Crystal record: LaNd3Mn4O12 (Pm)

The starting structure is Materials Project mp-1222962.

VASP relaxed the atoms and the lattice in PBE+U, with PBE PAW potentials (O, Mn_pv, La, Nd_3), a 520 eV cutoff, Gaussian smearing of 0.05 eV, U = 3.9 eV on Mn d and 4×3×4 k-points along the computed cell's own vectors. r2SCAN was run once at that geometry, with no U, from the same starting spins. The spins are collinear and spin–orbit coupling is left out, so no moment has an orbital part. An atom's moment is the part within a sphere round it, so the atoms' moments needn't add up to the cell's. In a test, such moments on V to Ni lay typically 0.2 to 0.4 μB from measured ordered moments. In a test, a search of spin orders like the one below ended with antiparallel spins for three in four known antiferromagnets, and with parallel ones for seven in eight ferromagnets.

Computing times, on virtual CPUs of a shared server
Method | k-points | Work | Runs | Total CPU time
PBE+U (VASP) | 4×3×4 | 1 cell of 20 atoms, relaxed | 4 | 1.7 h
r2SCAN (VASP) | 4×3×4 | 1 cell of 20 atoms, fixed geometry | 1 | 52 min
A total includes any relaxation, mostly from another method's geometry, and further runs for band edges, spin states, other properties or references, whose cells and meshes can differ.

The 4f electrons of Nd are frozen in the core, as in Nd³⁺, so no computed moment includes theirs. By Hund's rules the free ion has 3.27 μB, from spin and orbit together, and a crystal's field can lower that. The PBE+U formation energy is against the pure elements, each relaxed by the same method but with no U on Mn. It includes the fitted corrections of Wang et al. (2021) that the Materials Project uses: −0.687 eV for each O and −1.668 eV for each Mn. In a test on known compounds, such values lay typically 0.05 eV per atom from measured enthalpies, and over 0.18 in one case of ten. It doesn't show whether the crystal is stable against other compounds.

Net spin moment of the 20-atom cell, without the 4f electrons of Nd: PBE+U gives 16.00 μB, r2SCAN gives 16.00 μB
Formation energy: PBE+U gives −2.981 eV/atom
Volume: PBE+U gives 12.53 Å³ per atom

In PBE+U the state given has parallel spins, and a gap at the computed k-points. Its spins started with sizes of 5 μB on Mn. The crystal was first relaxed from a start with parallel spins, and two other patterns of signs were then tried at that geometry. The first state is the one given. The nearest other had antiparallel spins that cancel, and lay 11 meV per atom of Mn above it. An order that wasn't tried may lie lower. The relaxation kept the symmetry of the atoms and their starting spins. Any distortions of under 0.02 Å were then averaged out.

The crystal is monoclinic, Pm (No. 6), with a = 5.500 Å, b = 7.676 Å, c = 5.936 Å, β = 90.0°. These and the sites are of the conventional cell, and the computed one has 20 atoms.

Element | Site | Position | Spin moment in PBE+U, without the 4f electrons of Nd (μB) | Spin moment in r2SCAN, without the 4f electrons of Nd (μB)
O | 1b | 0.5957, 1/2, 0.0227 | −0.03 | 0.01
O | 1b | 0.9117, 1/2, 0.5268 | −0.02 | 0.02
O | 1a | 0.4033, 0, 0.9734 | −0.03 | 0.01
O | 1a | 0.0985, 0, 0.4715 | −0.03 | 0.01
O | 2c | 0.2100, 0.2963, 0.1789 | 0.01 | 0.04
O | 2c | 0.2853, 0.2946, 0.6846 | 0.01 | 0.04
O | 2c | 0.7856, 0.2016, 0.8173 | 0.01 | 0.04
O | 2c | 0.7141, 0.2006, 0.3180 | 0.01 | 0.04
Mn | 2c | 0.0007, 0.2485, 0.5002 | 3.89 | 3.76
Mn | 2c | 0.4990, 0.2494, 0.0001 | 3.89 | 3.76
La | 1b | 0.4864, 1/2, 0.4329 | 0.02 | 0.01
Nd | 1b | 0.0144, 1/2, 0.9278 | 0.01 | 0.01
Nd | 1a | 0.5161, 0, 0.5743 | 0.01 | 0.01
Nd | 1a | 0.9847, 0, 0.0724 | 0.01 | 0.01